Mg3EuGe3 (Cmcm)

The starting structure is Materials Project mp-613838.

Method
VASP relaxed the atoms and the lattice in PBE+U, with PBE PAW potentials (Mg, Ge_d, Eu), a 520 eV cutoff, Gaussian smearing of 0.1 eV, U = 6 eV on Eu f and 6×6×6 k-points along the computed cell's own vectors. The spins are collinear and spin–orbit coupling is left out, so no moment has an orbital part. An atom's moment is the part within a sphere round it, so the atoms' moments needn't add up to the cell's. In a test, a search of spin orders like the one below ended with antiparallel spins for three in four known antiferromagnets, and with parallel ones for seven in eight ferromagnets.

Computing times, on virtual CPUs of a shared Intel Xeon server
Method | k-points | Work | Runs | Total CPU time
PBE+U (VASP) | 6×6×6 | 1 cell of 14 atoms, relaxed | 7 | 24 h
A total includes any relaxation, mostly from another method's geometry, and further runs for band edges, spin states, other properties or references, whose cells and meshes can differ.

A machine-learned potential finds that the relaxed structure, once disturbed, distorts and gains about 5 meV per atom or more. The PBE+U formation energy is against the pure elements, each relaxed by the same method, and has no fitted corrections. In a test on known compounds, such values lay typically 0.05 eV per atom from measured enthalpies, and over 0.18 in one case of ten. It doesn't show whether the crystal is stable against other compounds.

Structure
The crystal is orthorhombic (Cmcm). Its 14-atom cell in POSCAR format:
Mg3EuGe3
1.0
4.5353 0 0
0 0 4.6376
2.2677 -15.4338 0
Mg Ge Eu
6 6 2
Direct
0.1474 0.75 0.7053
0.3538 0.75 0.2924
0.8526 0.25 0.2947
0.75 0.25 0.5001
0.6462 0.25 0.7076
0.25 0.75 0.4999
0.5169 0.75 0.9662
0.5979 0.75 0.8043
0.8016 0.75 0.3969
0.4831 0.25 0.0338
0.1984 0.25 0.6031
0.4021 0.25 0.1957
0.9431 0.75 0.1138
0.0569 0.25 0.8862

Spin moments in μB, in the same order of atoms:
PBE+U: 0.00 0.00 0.00 0.00 0.00 0.00 −0.01 −0.02 0.00 −0.01 0.00 −0.02 6.74 6.74

Results
Property | Method and value
Net spin moment of the 14-atom cell | PBE+U gives 14.18 μB
Formation energy | PBE+U gives −0.383 eV/atom
Volume | PBE+U gives 23.19 Å³ per atom

In PBE+U the state given has parallel spins, and no gap or one of under 0.1 eV. Its spins started with sizes of 7 μB on Eu. The crystal was first relaxed from a start with parallel spins, and two other patterns of signs were then tried at that geometry. The first state is the one given. The nearest other had antiparallel spins that cancel, and lay within 1 meV per atom of Eu of it, above or below. So small a difference leaves the true order open. The relaxation kept the symmetry of the atoms and their starting spins. Any distortions of under 0.02 Å were then averaged out.